Relaxed structures: PbS

In PbS, every Pb atom was replaced by Cd or Sn. Each began in the structure of PbS, and the atoms and the lattice relaxed within its symmetry.

CdS (Fm-3m), relaxed in PBE (Quantum ESPRESSO):
{"group": "Fm-3m", "cell": {"a": 5.494}, "sites": [["Cd", "4b", 0, 0, 0.5], ["S", "4a", 0, 0, 0]]}

SnS (Fm-3m), held on the lattice of PbS, relaxed in PBE (Quantum ESPRESSO):
{"group": "Fm-3m", "cell": {"a": 6.009}, "sites": [["S", "4a", 0, 0, 0], ["Sn", "4b", 0, 0, 0.5]]}

SnS (Fm-3m), held on the lattice of PbS, relaxed in LDA (GPAW):
{"group": "Fm-3m", "cell": {"a": 5.835}, "sites": [["S", "4b", 0, 0, 0.5], ["Sn", "4a", 0, 0, 0]]}
